Monoclinic Mg2MnV2O8 from first principles

The starting structure is that of MnZn2Nb2O8 (C2/c), with Nb replaced by V, and Zn replaced by Mg.

VASP relaxed the atoms and the lattice in PBE+U, with PBE PAW potentials (O, Mg, V_pv, Mn_pv), a 520 eV cutoff, Gaussian smearing of 0.05 eV, U = 3.25 eV on V d, U = 3.9 eV on Mn d and 4×4×5 k-points along the computed cell's own vectors. r2SCAN was run once at that geometry, with no U, from the same starting spins. The spins are collinear and spin–orbit coupling is left out, so no moment has an orbital part. An atom's moment is the part within a sphere round it, so the atoms' moments needn't add up to the cell's. In a test, such moments on V to Ni lay typically 0.2 to 0.4 μB from measured ordered moments. In a test, a search of spin orders like the one below ended with antiparallel spins for three in four known antiferromagnets, and with parallel ones for seven in eight ferromagnets.

Computing times, on virtual CPUs of a shared Intel Xeon server
Method | k-points | Work | Runs | Total CPU time
PBE+U (VASP) | 4×4×5 | 1 cell of 26 atoms, relaxed | 3 | 2.6 h
r2SCAN (VASP) | 4×4×5 | 1 cell of 26 atoms, fixed geometry | 1 | 2.4 h
A total includes any relaxation, mostly from another method's geometry, and further runs for band edges, spin states, other properties or references, whose cells and meshes can differ.

The PBE+U formation energy is against the pure elements, each relaxed by the same method but with no U on V or Mn. It includes the fitted corrections of Wang et al. (2021) that the Materials Project uses: −0.687 eV for each O, −1.700 eV for each V and −1.668 eV for each Mn. In a test on known compounds, such values lay typically 0.05 eV per atom from measured enthalpies, and over 0.18 in one case of ten. It doesn't show whether the crystal is stable against other compounds.

Net spin moment of the 26-atom cell: PBE+U gives 10.00 μB, r2SCAN gives 10.00 μB
Formation energy: PBE+U gives −2.548 eV/atom
Volume: PBE+U gives 10.80 Å³ per atom

In PBE+U the state given has parallel spins, and a gap at the computed k-points. Its spins started with sizes of 3 μB on V and 5 μB on Mn. The crystal was first relaxed from a start with parallel spins, and one other pattern of signs was then tried at that geometry. The first state is the one given. The other had antiparallel spins that cancel, and lay 7 meV per atom of Mn above it. So small a difference leaves the true order open. The relaxation kept the symmetry of the atoms and their starting spins. Any distortions of under 0.02 Å were then averaged out.

The crystal is monoclinic, C2/c (No. 15), with a = 18.676 Å, b = 5.969 Å, c = 5.037 Å, β = 90.1°. These and the sites are of the conventional cell, and the computed one has 26 atoms.

Element | Site | Position | Spin moment in PBE+U (μB) | Spin moment in r2SCAN (μB)
O | 8f | 0.0737, 0.1010, 0.0580 | −0.02 | −0.02
O | 8f | 0.0624, 0.6409, 0.1012 | −0.04 | −0.03
O | 8f | 0.1879, 0.1029, 0.4584 | 0.00 | 0.00
O | 8f | 0.3117, 0.1515, 0.1212 | 0.00 | 0.00
Mg | 8f | 0.2279, 0.3614, 0.2480 | 0.00 | 0.00
V | 8f | 0.3811, 0.3374, 0.2612 | 0.20 | 0.24
Mn | 4e | 0, 0.3226, 1/4 | 4.56 | 4.41